Computed properties of In2Ga3As4P (Cm)

This crystal was derived from Al5As4Sb (Imm2; itself made from AlAs by substitution) by replacing Al by Ga, then replacing Sb by P, then replacing 40% of the Ga by In in an ordered pattern.

How was it computed?
Structure relaxed by r2SCAN in a DFT program. Relaxed separately: the hybrid HSE06 and PBEsol.

Computing times, on virtual CPUs of a shared AMD EPYC server
Method | k-points | One run
r2SCAN | 7×7×7 | 2.6 min on 2 CPUs
PBEsol | 7×7×7 | 3 min on 1 CPU
HSE06 | 4×4×4 | 2.1 min on 2 CPUs
One run is the wall time to compute the 10-atom cell from scratch, at fixed geometry with those k-points, plus any analysis of its bands, orbitals and charges, which differs between methods. Semilocal runs correct the energies, forces and stresses of HSE06 for a coarse k-mesh, and a single run's time leaves them out.

The formation energy's elemental references include orthorhombic P. The HSE06 k-mesh is coarse, which can put its gap about 0.05 eV off.

Where are the atoms?
The crystal is monoclinic (Cm). Its primitive cell in extended XYZ format, in Å:
10
Lattice="-4.0874 0 0 0 0.0067 -5.8156 2.0437 -10.2463 -2.8959" pbc="T T T"
In 0 -8.317 -5.789
In 0 -4.037 -5.789
Ga 0 -0.025 -0.057
Ga -2.044 -1.964 -2.87
Ga -2.044 -6.142 -2.898
As -2.044 -8.217 -7.407
As 0 -1.886 -4.269
As -2.044 -4.066 -1.589
As 0 -6.173 -4.269
P -2.044 -0.129 -1.363

What does the calculation predict?
Property | r2SCAN | HSE06 | PBEsol
Band gap (eV) | 0.59 | 0.93 | 0.11
Formation energy (eV/atom) | −0.417 | −0.407 | −0.262
Volume per atom (Å³) | 24.36 | 24.47 | 24.17
Bulk modulus (GPa) | n/a | n/a | 65

In r2SCAN the gap is direct; the valence edge is mainly As p; the conduction edge is mainly Ga s, As s and In s.

What is known of its stability?
At 0 K, r2SCAN finds no imaginary vibration at the zone centre. Its r2SCAN energy of mixing from Ga5As4P and In5As4P in the Imm2 structure is +19 meV/atom.